Relaxed structures: Ir4AgCu

In Ir4AgCu, a fraction x of the Ag atoms was replaced by Pt. Every composition used one cell of 12 atoms with 2 of these sites, and the atoms and the lattice relaxed.

Ir4AgCu (Amm2), relaxed in GAM (VASP):
{"group": "Amm2", "cell": {"a": 4.503, "b": 8.143, "c": 4.797}, "sites": [["Ag", "2b", 0.5, 0, 0.6759], ["Cu", "2a", 0, 0, 0.0016], ["Ir", "4d", 0, 0.1721, 0.4928], ["Ir", "4e", 0.5, 0.1642, 0.1684]]}

Ir4AgCu (Amm2), relaxed in r2SCAN+SOC (our DFT code):
{"group": "Amm2", "cell": {"a": 4.484, "b": 8.053, "c": 4.757}, "sites": [["Ag", "2b", 0.5, 0, 0.6754], ["Cu", "2a", 0, 0, 0.0052], ["Ir", "4d", 0, 0.1752, 0.4918], ["Ir", "4e", 0.5, 0.1634, 0.1679]]}

Ir4AgCu (Amm2), relaxed in vdW-DF-cx (SIESTA):
{"group": "Amm2", "cell": {"a": 4.477, "b": 8.04, "c": 4.757}, "sites": [["Ag", "2b", 0.5, 0, 0.6762], ["Cu", "2a", 0, 0, 0.0019], ["Ir", "4d", 0, 0.1726, 0.492], ["Ir", "4e", 0.5, 0.1636, 0.1689]]}

Ir8AgPtCu2 (Imm2), relaxed in PBEsol (our DFT code):
{"group": "Imm2", "cell": {"a": 8.048, "b": 8.889, "c": 4.691}, "sites": [["Ag", "2a", 0, 0, 0.6737], ["Cu", "4d", 0, 0.2492, 0.0034], ["Ir", "4c", 0.164, 0.5, 0.1657], ["Ir", "4c", 0.1654, 0, 0.1695], ["Ir", "8e", 0.1709, 0.2523, 0.4955], ["Pt", "2b", 0, 0.5, 0.6673]]}

Ir8AgPtCu2 (Imm2), relaxed in GAM (VASP):
{"group": "Imm2", "cell": {"a": 8.164, "b": 8.97, "c": 4.748}, "sites": [["Ag", "2a", 0, 0, 0.6749], ["Cu", "4d", 0, 0.2499, 0.0017], ["Ir", "4c", 0.1638, 0.5, 0.1658], ["Ir", "4c", 0.1664, 0, 0.1694], ["Ir", "8e", 0.1702, 0.2522, 0.4955], ["Pt", "2b", 0, 0.5, 0.6693]]}

Ir8AgPtCu2 (Imm2), relaxed in r2SCAN+SOC (our DFT code):
{"group": "Imm2", "cell": {"a": 8.084, "b": 8.956, "c": 4.706}, "sites": [["Ag", "2a", 0, 0, 0.6753], ["Cu", "4d", 0, 0.2491, 0.0028], ["Ir", "4c", 0.1641, 0.5, 0.1656], ["Ir", "4c", 0.166, 0, 0.1701], ["Ir", "8e", 0.1713, 0.2527, 0.4946], ["Pt", "2b", 0, 0.5, 0.6692]]}

Ir8AgPtCu2 (Imm2), relaxed in HSE06 (our DFT code):
{"group": "Imm2", "cell": {"a": 8.028, "b": 8.977, "c": 4.674}, "sites": [["Ag", "2b", 0, 0.5, 0.6752], ["Cu", "4d", 0, 0.2512, 0.0007], ["Ir", "4c", 0.1638, 0, 0.1662], ["Ir", "4c", 0.167, 0.5, 0.1697], ["Ir", "8e", 0.1713, 0.2468, 0.4954], ["Pt", "2a", 0, 0, 0.67]]}

Ir8AgPtCu2 (Imm2), relaxed in vdW-DF-cx (SIESTA):
{"group": "Imm2", "cell": {"a": 8.082, "b": 8.925, "c": 4.71}, "sites": [["Ag", "2a", 0, 0, 0.6745], ["Cu", "4d", 0, 0.2491, 0.0026], ["Ir", "4c", 0.1636, 0.5, 0.1657], ["Ir", "4c", 0.1656, 0, 0.1696], ["Ir", "8e", 0.1705, 0.2525, 0.4954], ["Pt", "2b", 0, 0.5, 0.6683]]}

Ir4PtCu (Amm2), relaxed in r2SCAN (our DFT code):
{"group": "Amm2", "cell": {"a": 4.462, "b": 8.093, "c": 4.677}, "sites": [["Cu", "2a", 0, 0, 0.0033], ["Ir", "4d", 0, 0.1687, 0.4989], ["Ir", "4e", 0.5, 0.1667, 0.1662], ["Pt", "2b", 0.5, 0, 0.6665]]}

Ir4PtCu (Amm2), relaxed in PBEsol (our DFT code):
{"group": "Amm2", "cell": {"a": 4.433, "b": 8.066, "c": 4.665}, "sites": [["Cu", "2a", 0, 0, 0.0038], ["Ir", "4d", 0, 0.1688, 0.499], ["Ir", "4e", 0.5, 0.1661, 0.1661], ["Pt", "2b", 0.5, 0, 0.666]]}

Ir4PtCu (Amm2), relaxed in GAM (VASP):
{"group": "Amm2", "cell": {"a": 4.471, "b": 8.162, "c": 4.713}, "sites": [["Cu", "2a", 0, 0, 0.9982], ["Ir", "4d", 0, 0.1683, 0.5014], ["Ir", "4e", 0.5, 0.1663, 0.8336], ["Pt", "2b", 0.5, 0, 0.3318]]}

Ir4PtCu (Amm2), relaxed in r2SCAN+SOC (our DFT code):
{"group": "Amm2", "cell": {"a": 4.464, "b": 8.1, "c": 4.677}, "sites": [["Cu", "2a", 0, 0, 0.0029], ["Ir", "4d", 0, 0.1685, 0.4984], ["Ir", "4e", 0.5, 0.1665, 0.1664], ["Pt", "2b", 0.5, 0, 0.6676]]}

Ir4PtCu (Amm2), relaxed in HSE06 (our DFT code):
{"group": "Amm2", "cell": {"a": 4.468, "b": 8.045, "c": 4.647}, "sites": [["Cu", "2a", 0, 0, 0.0022], ["Ir", "4d", 0, 0.1677, 0.5005], ["Ir", "4e", 0.5, 0.1683, 0.1656], ["Pt", "2b", 0.5, 0, 0.6657]]}

Ir4PtCu (Amm2), relaxed in vdW-DF-cx (SIESTA):
{"group": "Amm2", "cell": {"a": 4.453, "b": 8.094, "c": 4.677}, "sites": [["Cu", "2a", 0, 0, 0.0038], ["Ir", "4d", 0, 0.1685, 0.4994], ["Ir", "4e", 0.5, 0.166, 0.1656], ["Pt", "2b", 0.5, 0, 0.6662]]}
